Relaxed structures: Bi2TeSe

In Bi2TeSe, every Bi atom was replaced by P, Sc, Y or Sb. Each began in the structure of Bi2TeSe, and the atoms and the lattice relaxed within its symmetry.

Bi2TeSe (R-3m), relaxed in optB88-vdW (CP2K):
{"group": "R-3m", "cell": {"a": 4.757, "c": 19.812}, "sites": [["Bi", "6c", 0, 0, 0.2419], ["Se", "3b", 0, 0, 0.5], ["Te", "3a", 0, 0, 0]]}

P2TeSe (R-3m), unstable to distortion according to a learned potential, relaxed in optB88-vdW (CP2K):
{"group": "R-3m", "cell": {"a": 3.984, "c": 19.298}, "sites": [["P", "6c", 0, 0, 0.2453], ["Se", "3b", 0, 0, 0.5], ["Te", "3a", 0, 0, 0]]}

Sc2TeSe (R-3m), relaxed in optB88-vdW (CP2K):
{"group": "R-3m", "cell": {"a": 4.02, "c": 19.784}, "sites": [["Sc", "6c", 0, 0, 0.2366], ["Se", "3b", 0, 0, 0.5], ["Te", "3a", 0, 0, 0]]}

Y2TeSe (R-3m), relaxed in PBEsol (VASP):
{"group": "R-3m", "cell": {"a": 4.145, "c": 20.636}, "sites": [["Se", "3b", 0, 0, 0.5], ["Te", "3a", 0, 0, 0], ["Y", "6c", 0, 0, 0.2383]]}

Y2TeSe (R-3m), relaxed in optB88-vdW (CP2K):
{"group": "R-3m", "cell": {"a": 4.217, "c": 20.842}, "sites": [["Se", "3b", 0, 0, 0.5], ["Te", "3a", 0, 0, 0], ["Y", "6c", 0, 0, 0.2376]]}

Sb2TeSe (R-3m), unstable to distortion according to a learned potential, relaxed in optB88-vdW (CP2K) (doubtful: it relaxed to a cell whose proportions differ from the given one's by over 8%):
{"group": "R-3m", "cell": {"a": 4.569, "c": 20.148}, "sites": [["Sb", "6c", 0, 0, 0.2431], ["Se", "3b", 0, 0, 0.5], ["Te", "3a", 0, 0, 0]]}

Sc2TeSe (R-3m), held on the lattice of Bi2TeSe, relaxed in PBEsol (VASP):
{"group": "R-3m", "cell": {"a": 4.67, "c": 18.684}, "sites": [["Sc", "6c", 0, 0, 0.2338], ["Se", "3b", 0, 0, 0.5], ["Te", "3a", 0, 0, 0]]}

Sc2TeSe (R-3m), held on the lattice of Bi2TeSe, relaxed in optB88-vdW (CP2K):
{"group": "R-3m", "cell": {"a": 4.757, "c": 19.811}, "sites": [["Sc", "6c", 0, 0, 0.2332], ["Se", "3b", 0, 0, 0.5], ["Te", "3a", 0, 0, 0]]}
